Crystal record: Ge8Se2TeS5 (Cm)

Ge8Se2TeS5 was derived from Ge4SeTe3 (Pm; itself made from GeTe by substitution) by replacing 83.3% of the Te by S in an ordered pattern.

Structure relaxed by PBEsol in the program GPAW. Also run on that structure: HLE16 (VASP). Relaxed separately: rVV10 (Quantum ESPRESSO).

Computing times, on virtual CPUs of a shared AMD EPYC server
Method | k-points | One run
PBEsol (GPAW) | 4×4×2 | not given
HLE16 (VASP) | 4×4×2 | not given
rVV10 (Quantum ESPRESSO) | 4×4×2 | not given
HSE06 (PySCF) | 2×2×1 | 33 min on 1 CPU
B3PW91 (PySCF) | 2×2×1 | 38 min on 1 CPU
G0W0@HSE06 (VASP) | 2×2×1 | not given
evGW@r2SCAN (VASP) | 2×2×1 | not given
One run is the wall time to compute the 16-atom cell from scratch, at fixed geometry with those k-points, plus any analysis of its bands, orbitals and charges, which differs between methods.

In a related crystal, the onset of strong absorption (10 per μm) still moved on a denser k-mesh. Spin-orbit coupling is left out of the properties listed below, though the crystal holds Te. The formation energy's elemental references include the S8 molecule. Optical values are for the mean permittivity over polarisations, from direct transitions, broadened by 0.1 eV or more, and lack excitons, local fields and phonons. They have a k-mesh of their own (6×6×4), which can leave them a few per cent off. The onset of absorption is not the band gap. In tests on known crystals, it was typically 23% too low in PBEsol and 8% too low in r2SCAN. HLE16 is the GGA HCTH with its exchange raised by a quarter and its correlation halved, for band gaps.

The crystal is monoclinic (Cm). Its primitive cell in POSCAR format:
Ge8Se2TeS5
1.0
-3.987 -3.862 0.0099
3.987 -3.862 -0.0099
3.6524 0 11.1052
Ge Se Te S
8 2 1 5
Direct
0.7979 0.7021 0.3906
0.2893 0.2107 0.3779
0.0476 0.4524 0.886
0.5388 0.9612 0.8726
0.419 0.5784 0.6104
0.9216 0.081 0.6104
0.1861 0.8525 0.1057
0.6475 0.3139 0.1057
0.4436 0.0564 0.6169
0.95 0.55 0.6307
0.7049 0.7951 0.1302
0.2013 0.2987 0.1151
0.5839 0.4074 0.8851
0.0926 0.9161 0.8851
0.8397 0.1639 0.3888
0.3361 0.6603 0.3888

Property | PBEsol | HLE16 | rVV10
Band gap (eV) | 0.23 | 0.69 | 0.54
Formation energy (eV/atom) | −0.234 | n/a | −0.315
Volume per atom (Å³) | 21.39 | n/a | 24.23
Onset of strong absorption (10 per μm), in eV | 0.83 | 1.28 | n/a

The PBEsol gap is so narrow that the bands may be crossed or inverted. The machine-learned potential PET-MAD-S 1.6 has no result, as it relaxes the crystal to another structure.

Its PBEsol energy of mixing from Ge4SeTe3 and Ge4SeS3 in the Pm structure is +22 meV/atom.